Relaxed structures: MgBi2O6

In MgBi2O6, one Mg atom in 4 was replaced by Co or Zn. All runs used one cell of 36 atoms, in which the atoms and the lattice relaxed.

MgBi2O6 (P42/mnm), relaxed in r2SCAN0:
{"group": "P4_2/mnm", "cell": {"a": 4.791, "c": 9.625}, "sites": [["Bi", "4e", 0, 0, 0.3329], ["Mg", "2a", 0, 0, 0], ["O", "4f", 0.1947, 0.8053, 0.5], ["O", "8j", 0.194, 0.806, 0.1673]]}

Co substituting for Mg in MgBi2O6 (P42/mnm), 1 in 4, spin-polarized, relaxed in r2SCAN:
{"group": "Immm", "cell": {"a": 6.829, "b": 6.845, "c": 19.588}, "sites": [["Bi", "4i", 0, 0, 0.1666], ["Bi", "4i", 0, 0, 0.3334], ["Bi", "4j", 0, 0.5, 0.0828], ["Bi", "4j", 0, 0.5, 0.416], ["Co", "2a", 0, 0, 0], ["Mg", "2c", 0, 0, 0.5], ["Mg", "4j", 0, 0.5, 0.2497], ["O", "4e", 0.2029, 0.5, 0.5], ["O", "4f", 0.1976, 0.5, 0], ["O", "8l", 0, 0.1893, 0.0807], ["O", "8l", 0, 0.1927, 0.4173], ["O", "8l", 0, 0.1968, 0.25], ["O", "8m", 0.1918, 0.5, 0.1667], ["O", "8m", 0.1923, 0.5, 0.3325]]}

Co substituting for Mg in MgBi2O6 (P42/mnm), 1 in 4, spin-polarized, relaxed in PBEsol:
{"group": "Immm", "cell": {"a": 6.839, "b": 6.859, "c": 19.658}, "sites": [["Bi", "4i", 0, 0, 0.1664], ["Bi", "4i", 0, 0, 0.3332], ["Bi", "4j", 0, 0.5, 0.0823], ["Bi", "4j", 0, 0.5, 0.4158], ["Co", "2a", 0, 0, 0], ["Mg", "2c", 0, 0, 0.5], ["Mg", "4j", 0, 0.5, 0.2495], ["O", "4e", 0.2072, 0.5, 0.5], ["O", "4f", 0.199, 0.5, 0], ["O", "8l", 0, 0.1861, 0.078], ["O", "8l", 0, 0.1921, 0.4176], ["O", "8l", 0, 0.1973, 0.2497], ["O", "8m", 0.1908, 0.5, 0.1666], ["O", "8m", 0.1917, 0.5, 0.3321]]}

Co substituting for Mg in MgBi2O6 (P42/mnm), 1 in 4, spin-polarized, relaxed in r2SCAN+rVV10:
{"group": "Immm", "cell": {"a": 6.801, "b": 6.815, "c": 19.566}, "sites": [["Bi", "4i", 0, 0, 0.1667], ["Bi", "4i", 0, 0, 0.3333], ["Bi", "4j", 0, 0.5, 0.0827], ["Bi", "4j", 0, 0.5, 0.4161], ["Co", "2a", 0, 0, 0], ["Mg", "2c", 0, 0, 0.5], ["Mg", "4j", 0, 0.5, 0.2497], ["O", "4e", 0.2035, 0.5, 0.5], ["O", "4f", 0.1982, 0.5, 0], ["O", "8l", 0, 0.1894, 0.0807], ["O", "8l", 0, 0.1925, 0.4174], ["O", "8l", 0, 0.1974, 0.25], ["O", "8m", 0.1918, 0.5, 0.1668], ["O", "8m", 0.1921, 0.5, 0.3324]]}

Co substituting for Mg in MgBi2O6 (P42/mnm), 1 in 4, spin-polarized, relaxed in HSE06:
{"group": "Immm", "cell": {"a": 6.82, "b": 6.833, "c": 19.429}, "sites": [["Bi", "4i", 0, 0, 0.1667], ["Bi", "4i", 0, 0, 0.3336], ["Bi", "4j", 0, 0.5, 0.0831], ["Bi", "4j", 0, 0.5, 0.4159], ["Co", "2a", 0, 0, 0], ["Mg", "2c", 0, 0, 0.5], ["Mg", "4j", 0, 0.5, 0.2497], ["O", "4e", 0.1979, 0.5, 0.5], ["O", "4f", 0.1951, 0.5, 0], ["O", "8l", 0, 0.1912, 0.0824], ["O", "8l", 0, 0.1939, 0.4166], ["O", "8l", 0, 0.1946, 0.25], ["O", "8m", 0.193, 0.5, 0.166], ["O", "8m", 0.1937, 0.5, 0.3333]]}

Co substituting for Mg in MgBi2O6 (P42/mnm), 1 in 4, spin-polarized, relaxed in r2SCAN0:
{"group": "Immm", "cell": {"a": 6.775, "b": 6.779, "c": 19.263}, "sites": [["Bi", "4i", 0, 0, 0.1667], ["Bi", "4i", 0, 0, 0.3337], ["Bi", "4j", 0, 0.5, 0.0835], ["Bi", "4j", 0, 0.5, 0.4162], ["Co", "2a", 0, 0, 0], ["Mg", "2c", 0, 0, 0.5], ["Mg", "4j", 0, 0.5, 0.2499], ["O", "4e", 0.1953, 0.5, 0.5], ["O", "4f", 0.1948, 0.5, 0], ["O", "8l", 0, 0.1938, 0.0839], ["O", "8l", 0, 0.1938, 0.4164], ["O", "8l", 0, 0.1947, 0.2502], ["O", "8m", 0.1936, 0.5, 0.3334], ["O", "8m", 0.1939, 0.5, 0.1663]]}

Zn substituting for Mg in MgBi2O6 (P42/mnm), 1 in 4, relaxed in r2SCAN:
{"group": "Immm", "cell": {"a": 6.848, "b": 6.858, "c": 19.536}, "sites": [["Bi", "4i", 0, 0, 0.1666], ["Bi", "4i", 0, 0, 0.3335], ["Bi", "4j", 0, 0.5, 0.0834], ["Bi", "4j", 0, 0.5, 0.4163], ["Mg", "2c", 0, 0, 0.5], ["Mg", "4j", 0, 0.5, 0.2499], ["O", "4e", 0.1971, 0.5, 0.5], ["O", "4f", 0.1967, 0.5, 0], ["O", "8l", 0, 0.1926, 0.4171], ["O", "8l", 0, 0.1927, 0.0829], ["O", "8l", 0, 0.1964, 0.25], ["O", "8m", 0.1925, 0.5, 0.3326], ["O", "8m", 0.1926, 0.5, 0.1672], ["Zn", "2a", 0, 0, 0]]}

Zn substituting for Mg in MgBi2O6 (P42/mnm), 1 in 4, relaxed in PBEsol:
{"group": "Immm", "cell": {"a": 6.856, "b": 6.868, "c": 19.614}, "sites": [["Bi", "4i", 0, 0, 0.1665], ["Bi", "4i", 0, 0, 0.3333], ["Bi", "4j", 0, 0.5, 0.0833], ["Bi", "4j", 0, 0.5, 0.4163], ["Mg", "2c", 0, 0, 0.5], ["Mg", "4j", 0, 0.5, 0.2499], ["O", "4e", 0.1982, 0.5, 0.5], ["O", "4f", 0.1973, 0.5, 0], ["O", "8l", 0, 0.1917, 0.0823], ["O", "8l", 0, 0.1918, 0.4173], ["O", "8l", 0, 0.1969, 0.2499], ["O", "8m", 0.1917, 0.5, 0.3323], ["O", "8m", 0.1918, 0.5, 0.1675], ["Zn", "2a", 0, 0, 0]]}

Zn substituting for Mg in MgBi2O6 (P42/mnm), 1 in 4, relaxed in r2SCAN+rVV10:
{"group": "Immm", "cell": {"a": 6.818, "b": 6.828, "c": 19.508}, "sites": [["Bi", "4i", 0, 0, 0.1667], ["Bi", "4i", 0, 0, 0.3334], ["Bi", "4j", 0, 0.5, 0.0833], ["Bi", "4j", 0, 0.5, 0.4163], ["Mg", "2c", 0, 0, 0.5], ["Mg", "4j", 0, 0.5, 0.2499], ["O", "4e", 0.1978, 0.5, 0.5], ["O", "4f", 0.1973, 0.5, 0], ["O", "8l", 0, 0.1925, 0.4172], ["O", "8l", 0, 0.1927, 0.0828], ["O", "8l", 0, 0.197, 0.25], ["O", "8m", 0.1924, 0.5, 0.3325], ["O", "8m", 0.1925, 0.5, 0.1673], ["Zn", "2a", 0, 0, 0]]}

Zn substituting for Mg in MgBi2O6 (P42/mnm), 1 in 4, relaxed in HSE06:
{"group": "Immm", "cell": {"a": 6.835, "b": 6.842, "c": 19.375}, "sites": [["Bi", "4i", 0, 0, 0.1666], ["Bi", "4i", 0, 0, 0.3337], ["Bi", "4j", 0, 0.5, 0.0836], ["Bi", "4j", 0, 0.5, 0.4161], ["Mg", "2c", 0, 0, 0.5], ["Mg", "4j", 0, 0.5, 0.2499], ["O", "4e", 0.1938, 0.5, 0.5], ["O", "4f", 0.1943, 0.5, 0], ["O", "8l", 0, 0.1936, 0.4164], ["O", "8l", 0, 0.1941, 0.084], ["O", "8l", 0, 0.1942, 0.2501], ["O", "8m", 0.1935, 0.5, 0.3334], ["O", "8m", 0.1936, 0.5, 0.1665], ["Zn", "2a", 0, 0, 0]]}

Zn substituting for Mg in MgBi2O6 (P42/mnm), 1 in 4, relaxed in r2SCAN0:
{"group": "Immm", "cell": {"a": 6.778, "b": 6.784, "c": 19.259}, "sites": [["Bi", "4i", 0, 0, 0.1666], ["Bi", "4i", 0, 0, 0.3336], ["Bi", "4j", 0, 0.5, 0.0835], ["Bi", "4j", 0, 0.5, 0.4162], ["Mg", "2c", 0, 0, 0.5], ["Mg", "4j", 0, 0.5, 0.2499], ["O", "4e", 0.1944, 0.5, 0.5], ["O", "4f", 0.1947, 0.5, 0], ["O", "8l", 0, 0.194, 0.4163], ["O", "8l", 0, 0.1945, 0.0841], ["O", "8l", 0, 0.1946, 0.2501], ["O", "8m", 0.1939, 0.5, 0.3335], ["O", "8m", 0.194, 0.5, 0.1664], ["Zn", "2a", 0, 0, 0]]}
